Relaxed structures: MgCl2

In MgCl2, every Cl atom was replaced by Br or I. Each began in the structure of MgCl2, and the atoms and the lattice relaxed within its symmetry.

MgCl2 (P63mc), relaxed in r2SCAN+D3(BJ) (VASP):
{"group": "P6_3mc", "cell": {"a": 3.608, "c": 11.598}, "sites": [["Cl", "2a", 0, 0, 0.1177], ["Cl", "2b", "1/3", "2/3", 0.3823], ["Mg", "2b", "1/3", "2/3", 0.0001]]}

MgCl2 (P63mc), relaxed in rev-vdW-DF2 (VASP):
{"group": "P6_3mc", "cell": {"a": 3.632, "c": 11.635}, "sites": [["Cl", "2a", 0, 0, 0.1181], ["Cl", "2b", "1/3", "2/3", 0.3819], ["Mg", "2b", "1/3", "2/3", 0]]}

MgCl2 (P63mc), relaxed in r2SCAN+D4 (VASP):
{"group": "P6_3mc", "cell": {"a": 3.618, "c": 11.765}, "sites": [["Cl", "2a", 0, 0, 0.116], ["Cl", "2b", "1/3", "2/3", 0.384], ["Mg", "2b", "1/3", "2/3", 0.0001]]}

MgCl2 (P63mc), relaxed in HSE06+D3(BJ) (VASP):
{"group": "P6_3mc", "cell": {"a": 3.591, "c": 11.492}, "sites": [["Cl", "2a", 0, 0, 0.1186], ["Cl", "2b", "1/3", "2/3", 0.3814], ["Mg", "2b", "1/3", "2/3", 0]]}

MgBr2 (P63mc), relaxed in r2SCAN+D3(BJ) (VASP):
{"group": "P6_3mc", "cell": {"a": 3.819, "c": 12.531}, "sites": [["Br", "2a", 0, 0, 0.1194], ["Br", "2b", "1/3", "2/3", 0.3807], ["Mg", "2b", "1/3", "2/3", 0]]}

MgBr2 (P63mc), relaxed in rev-vdW-DF2 (VASP):
{"group": "P6_3mc", "cell": {"a": 3.837, "c": 12.494}, "sites": [["Br", "2a", 0, 0, 0.1208], ["Br", "2b", "1/3", "2/3", 0.3793], ["Mg", "2b", "1/3", "2/3", 0]]}

MgBr2 (P63mc), relaxed in HSE06+D3(BJ) (VASP):
{"group": "P6_3mc", "cell": {"a": 3.781, "c": 12.289}, "sites": [["Br", "2a", 0, 0, 0.1216], ["Br", "2b", "1/3", "2/3", 0.3785], ["Mg", "2b", "1/3", "2/3", 0]]}

MgI2 (P63mc), relaxed in r2SCAN+D3(BJ) (VASP):
{"group": "P6_3mc", "cell": {"a": 4.149, "c": 13.814}, "sites": [["I", "2a", 0, 0, 0.1206], ["I", "2b", "1/3", "2/3", 0.3795], ["Mg", "2b", "1/3", "2/3", 0]]}

MgI2 (P63mc), relaxed in rev-vdW-DF2 (VASP):
{"group": "P6_3mc", "cell": {"a": 4.157, "c": 13.703}, "sites": [["I", "2a", 0, 0, 0.1225], ["I", "2b", "1/3", "2/3", 0.3776], ["Mg", "2b", "1/3", "2/3", 0]]}

MgI2 (P63mc), relaxed in r2SCAN+D4 (VASP):
{"group": "P6_3mc", "cell": {"a": 4.16, "c": 13.933}, "sites": [["I", "2a", 0, 0, 0.1195], ["I", "2b", "1/3", "2/3", 0.3806], ["Mg", "2b", "1/3", "2/3", 0]]}

MgI2 (P63mc), relaxed in HSE06+D3(BJ) (VASP):
{"group": "P6_3mc", "cell": {"a": 4.081, "c": 13.391}, "sites": [["I", "2a", 0, 0, 0.124], ["I", "2b", "1/3", "2/3", 0.3761], ["Mg", "2b", "1/3", "2/3", 0]]}

MgBr2 (P63mc), held on the lattice of MgCl2, relaxed in r2SCAN+D3(BJ) (VASP):
{"group": "P6_3mc", "cell": {"a": 3.608, "c": 11.598}, "sites": [["Br", "2a", 0, 0, 0.1303], ["Br", "2b", "1/3", "2/3", 0.3698], ["Mg", "2b", "1/3", "2/3", 0]]}

MgBr2 (P63mc), held on the lattice of MgCl2, relaxed in rev-vdW-DF2 (VASP):
{"group": "P6_3mc", "cell": {"a": 3.632, "c": 11.635}, "sites": [["Br", "2a", 0, 0, 0.1311], ["Br", "2b", "1/3", "2/3", 0.369], ["Mg", "2b", "1/3", "2/3", 0]]}

MgBr2 (P63mc), held on the lattice of MgCl2, relaxed in HSE06+D3(BJ) (VASP):
{"group": "P6_3mc", "cell": {"a": 3.591, "c": 11.493}, "sites": [["Br", "2a", 0, 0, 0.1311], ["Br", "2b", "1/3", "2/3", 0.369], ["Mg", "2b", "1/3", "2/3", 0]]}
